Relaxed structures: HfGe2

The amount of Bi in HfGe2 was varied, by putting it in place of one Ge atom (6-fold site) in cells of 30, 12 and 6 atoms. In each cell the atoms and the lattice relaxed.

Bi substituting for Ge (6-fold site) in HfGe2 (Cmcm), 5% Bi, relaxed in PBEsol (GPAW):
30
Lattice="-3.8187 0 -7.5744 7.651 0 -3.794 1.9094 -7.4209 3.7872" pbc="T T T"
Hf 3.83 -1.566 -8.527
Ge 5.75 -1.106 -6.675
Ge 1.917 -0.902 -6.65
Hf 1.815 -5.829 -6.555
Ge 0.005 -3.668 -6.63
Ge 3.814 -3.704 -6.613
Ge -1.908 -0.902 -6.609
Hf 5.821 -5.831 -6.53
Ge 3.789 -6.547 -4.791
Ge -0.03 -6.504 -4.698
Ge -1.885 -3.698 -4.726
Ge 1.9 -3.692 -4.726
Ge 5.74 -3.683 -4.74
Hf 3.802 -1.557 -4.743
Hf 0.032 -1.532 -4.739
Hf 5.659 -5.831 -2.95
Ge 3.803 -3.705 -2.86
Ge 7.665 -3.704 -2.867
Hf 1.914 -5.871 -2.843
Ge 0.025 -3.705 -2.826
Ge 5.73 -1.106 -2.805
Ge 1.914 -0.877 -2.843
Ge 3.858 -6.504 -0.988
Bi 7.649 -6.438 -0.953
Ge 1.928 -3.692 -0.96
Ge 5.713 -3.698 -0.96
Ge 0.039 -6.547 -0.895
Hf 0.026 -1.557 -0.943
Hf 3.796 -1.532 -0.946
Hf 2.013 -5.829 0.869

Bi substituting for Ge (6-fold site) in HfGe2 (Cmcm), 12.5% Bi, relaxed in PBEsol (GPAW):
12
Lattice="-3.8863 -0.0005 3.8445 3.8863 0.0005 3.8445 1.9441 7.4803 0" pbc="T T T"
Ge 1.942 3.779 0.95
Hf -0.002 1.68 0.957
Ge -1.939 0.907 2.883
Bi 1.936 0.938 2.883
Ge -0.007 3.784 2.883
Hf 1.985 5.897 2.883
Ge 0.002 6.377 4.716
Hf -0.002 1.68 4.81
Ge 1.942 3.779 4.817
Ge 3.889 6.378 4.895
Ge 0.011 3.775 6.728
Hf 1.906 5.909 6.728

Bi substituting for Ge (6-fold site) in HfGe2 (Cmcm), 25% Bi, relaxed in PBEsol (GPAW):
6
Lattice="0 0 -3.865 -3.8705 0 0 -1.9352 7.9914 0" pbc="T T T"
Hf -3.87 2.032 -2.899
Ge -1.935 4.089 -2.899
Ge -3.87 6.6 -2.899
Bi -1.935 0.928 -0.966
Ge -3.87 4.085 -0.966
Hf -1.935 6.24 -0.966
